Relaxed structures: TaNb4C5

One point defect at a time was put into TaNb4C5: C vacancy (site 1 of 3); C vacancy (site 2 of 3); Nb vacancy (site 1 of 2). The perfect cell has 40 atoms. Its lattice was held, and the atoms relaxed.

TaNb4C5 (R-3m), relaxed in r2SCAN:
{"group": "R-3m", "cell": {"a": 3.166, "c": 38.784}, "sites": [["C", "3b", 0, 0, 0.5], ["C", "6c", 0, 0, 0.0999], ["C", "6c", 0, 0, 0.3006], ["Nb", "6c", 0, 0, 0.2002], ["Nb", "6c", 0, 0, 0.4001], ["Ta", "3a", 0, 0, 0]]}

TaNb4C5 (R-3m), relaxed in PBEsol:
{"group": "R-3m", "cell": {"a": 3.145, "c": 38.517}, "sites": [["C", "3b", 0, 0, 0.5], ["C", "6c", 0, 0, 0.1], ["C", "6c", 0, 0, 0.3004], ["Nb", "6c", 0, 0, 0.2001], ["Nb", "6c", 0, 0, 0.4001], ["Ta", "3a", 0, 0, 0]]}

A neutral C vacancy (site 1 of 3) in TaNb4C5 (R-3m), 40-atom cell, relaxed in r2SCAN:
{"group": "R3m", "cell": {"a": 6.333, "c": 38.784}, "sites": [["C", "3a", 0, 0, 0.1002], ["C", "3a", 0, 0, 0.2995], ["C", "3a", 0, 0, 0.5011], ["C", "3a", 0, 0, 0.6993], ["C", "9b", 0.0001, 0.5001, 0.1001], ["C", "9b", 0.0007, 0.5003, 0.5003], ["C", "9b", 0.1667, 0.3333, 0.6337], ["C", "9b", 0.1667, 0.3334, 0.2334], ["C", "9b", 0.1667, 0.3334, 0.0326], ["Nb", "3a", 0, 0, 0.2011], ["Nb", "3a", 0, 0, 0.4002], ["Nb", "3a", 0, 0, 0.599], ["Nb", "3a", 0, 0, 0.7997], ["Nb", "9b", 0.004, 0.502, 0.8002], ["Nb", "9b", 0.008, 0.504, 0.1993], ["Nb", "9b", 0.1673, 0.3345, 0.7334], ["Nb", "9b", 0.1709, 0.3418, 0.9341], ["Ta", "3a", 0, 0, 0.9998], ["Ta", "9b", 0.1676, 0.3352, 0.333]]}

A neutral C vacancy (site 1 of 3) in TaNb4C5 (R-3m), 40-atom cell, relaxed in PBEsol:
{"group": "R3m", "cell": {"a": 6.291, "c": 38.517}, "sites": [["C", "3a", 0, 0, 0.3006], ["C", "3a", 0, 0, 0.4989], ["C", "3a", 0, 0, 0.7006], ["C", "3a", 0, 0, 0.8998], ["C", "9b", 0, 0.5, 0.1], ["C", "9b", 0, 0.5, 0.8999], ["C", "9b", 0.0002, 0.5001, 0.6999], ["C", "9b", 0.1667, 0.3334, 0.6339], ["C", "9b", 0.167, 0.334, 0.833], ["Nb", "3a", 0, 0, 0.2], ["Nb", "3a", 0, 0, 0.4009], ["Nb", "3a", 0, 0, 0.5999], ["Nb", "3a", 0, 0, 0.7991], ["Nb", "9b", 0.0007, 0.5004, 0.5999], ["Nb", "9b", 0.0087, 0.5043, 0.3993], ["Nb", "9b", 0.1682, 0.3363, 0.5332], ["Nb", "9b", 0.1708, 0.3417, 0.134], ["Ta", "3a", 0, 0, 0.0003], ["Ta", "9b", 0.0017, 0.5009, 0.0003]]}

A neutral C vacancy (site 2 of 3) in TaNb4C5 (R-3m), 40-atom cell, relaxed in r2SCAN:
{"group": "R-3m", "cell": {"a": 6.333, "c": 38.784}, "sites": [["C", "6c", 0, 0, 0.1996], ["C", "6c", 0, 0, 0.399], ["C", "9e", 0, 0.5, 0], ["C", "18h", 0, 0.5, 0.1995], ["C", "18h", 0.0003, 0.5002, 0.6003], ["Nb", "6c", 0, 0, 0.0999], ["Nb", "6c", 0, 0, 0.3008], ["Nb", "18h", 0.0036, 0.5018, 0.9004], ["Nb", "18h", 0.0083, 0.5041, 0.2989], ["Ta", "3b", 0, 0, 0.5], ["Ta", "9d", 0, 0.5, 0.5]]}

A neutral C vacancy (site 2 of 3) in TaNb4C5 (R-3m), 40-atom cell, relaxed in PBEsol:
{"group": "R-3m", "cell": {"a": 6.291, "c": 38.517}, "sites": [["C", "6c", 0, 0, 0.1998], ["C", "6c", 0, 0, 0.399], ["C", "9e", 0, 0.5, 0], ["C", "18h", 0.0001, 0.5, 0.8004], ["C", "18h", 0.0004, 0.5002, 0.6004], ["Nb", "6c", 0, 0, 0.0997], ["Nb", "6c", 0, 0, 0.3007], ["Nb", "18h", 0.003, 0.5015, 0.9003], ["Nb", "18h", 0.0084, 0.5042, 0.299], ["Ta", "3b", 0, 0, 0.5], ["Ta", "9d", 0, 0.5, 0.5]]}

A neutral Nb vacancy (site 1 of 2) in TaNb4C5 (R-3m), 40-atom cell, relaxed in r2SCAN:
{"group": "R3m", "cell": {"a": 6.333, "c": 38.784}, "sites": [["C", "3a", 0, 0, 0.0007], ["C", "3a", 0, 0, 0.1988], ["C", "3a", 0, 0, 0.4003], ["C", "3a", 0, 0, 0.6], ["C", "3a", 0, 0, 0.8003], ["C", "9b", 0.001, 0.5005, 0.0002], ["C", "9b", 0.0065, 0.5032, 0.3997], ["C", "9b", 0.1668, 0.3336, 0.9333], ["C", "9b", 0.1675, 0.3351, 0.5326], ["C", "9b", 0.1704, 0.3407, 0.1345], ["Nb", "3a", 0, 0, 0.3021], ["Nb", "3a", 0, 0, 0.6974], ["Nb", "3a", 0, 0, 0.8981], ["Nb", "9b", 0.0057, 0.5029, 0.9007], ["Nb", "9b", 0.0078, 0.5039, 0.7021], ["Nb", "9b", 0.1672, 0.3345, 0.4331], ["Nb", "9b", 0.1695, 0.3389, 0.6325], ["Ta", "3a", 0, 0, 0.5023], ["Ta", "9b", 0.1704, 0.3409, 0.8314]]}

A neutral Nb vacancy (site 1 of 2) in TaNb4C5 (R-3m), 40-atom cell, relaxed in PBEsol:
{"group": "R3m", "cell": {"a": 6.291, "c": 38.517}, "sites": [["C", "3a", 0, 0, 0.1999], ["C", "3a", 0, 0, 0.4], ["C", "3a", 0, 0, 0.5997], ["C", "3a", 0, 0, 0.801], ["C", "3a", 0, 0, 0.9994], ["C", "9b", 0.0002, 0.5001, 0.4], ["C", "9b", 0.0014, 0.5007, 0.8006], ["C", "9b", 0.0058, 0.5029, 0.1993], ["C", "9b", 0.1671, 0.3341, 0.3331], ["C", "9b", 0.1691, 0.3382, 0.9335], ["Nb", "3a", 0, 0, 0.1015], ["Nb", "3a", 0, 0, 0.3021], ["Nb", "3a", 0, 0, 0.6984], ["Nb", "9b", 0.0007, 0.5004, 0.9002], ["Nb", "9b", 0.0039, 0.5019, 0.7005], ["Nb", "9b", 0.1687, 0.3374, 0.4329], ["Nb", "9b", 0.1698, 0.3396, 0.6316], ["Ta", "3a", 0, 0, 0.4982], ["Ta", "9b", 0.0063, 0.5031, 0.5017]]}
